Relaxed structures: TaNbO5

Shear strain was applied to TaNbO5 between [010] and [100]. The strain is the decrease of the right angle between them, in hundredths of a radian. Indices refer to the conventional cell of the ordered crystal (Pmm2). Only the atoms relaxed in the strained cells.

TaNbO5 (Pmm2), +1.8% shear strain between [010] and [100], relaxed in PBEsol (VASP):
{"group": "P2", "cell": {"a": 3.832, "b": 3.902, "c": 12.955, "beta": 91.03}, "sites": [["Nb", "2e", 0.4939, 0.9498, 0.646], ["O", "1a", 0, 0.0124, 0], ["O", "1d", 0.5, 0.9942, 0.5], ["O", "2e", 0.006, 0.9981, 0.3152], ["O", "2e", 0.007, 0.516, 0.8501], ["O", "2e", 0.4871, 0.4888, 0.6485], ["O", "2e", 0.4982, 0.0064, 0.1853], ["Ta", "2e", 0.0027, 0.0377, 0.8533]]}

TaNbO5 (Pmm2), +3.6% shear strain between [010] and [100], relaxed in PBEsol (VASP):
{"group": "P2", "cell": {"a": 3.833, "b": 3.902, "c": 12.957, "beta": 92.06}, "sites": [["Nb", "2e", 0.4889, 0.9502, 0.6459], ["O", "1a", 0, 0.0121, 0], ["O", "1d", 0.5, 0.9945, 0.5], ["O", "2e", 0.0106, 0.998, 0.3151], ["O", "2e", 0.016, 0.5158, 0.8504], ["O", "2e", 0.476, 0.4891, 0.6481], ["O", "2e", 0.4949, 0.0065, 0.1854], ["Ta", "2e", 0.0067, 0.0373, 0.8534]]}

TaNbO5 (Pmm2), +5.4% shear strain between [010] and [100], relaxed in PBEsol (VASP):
{"group": "P2", "cell": {"a": 3.833, "b": 3.902, "c": 12.96, "beta": 93.09}, "sites": [["Nb", "2e", 0.4831, 0.9507, 0.6457], ["O", "1a", 0, 0.0118, 0], ["O", "1d", 0.5, 0.9949, 0.5], ["O", "2e", 0.0161, 0.9977, 0.3149], ["O", "2e", 0.0239, 0.5154, 0.8509], ["O", "2e", 0.4636, 0.4895, 0.6473], ["O", "2e", 0.4926, 0.0066, 0.1857], ["Ta", "2e", 0.0099, 0.0367, 0.8534]]}
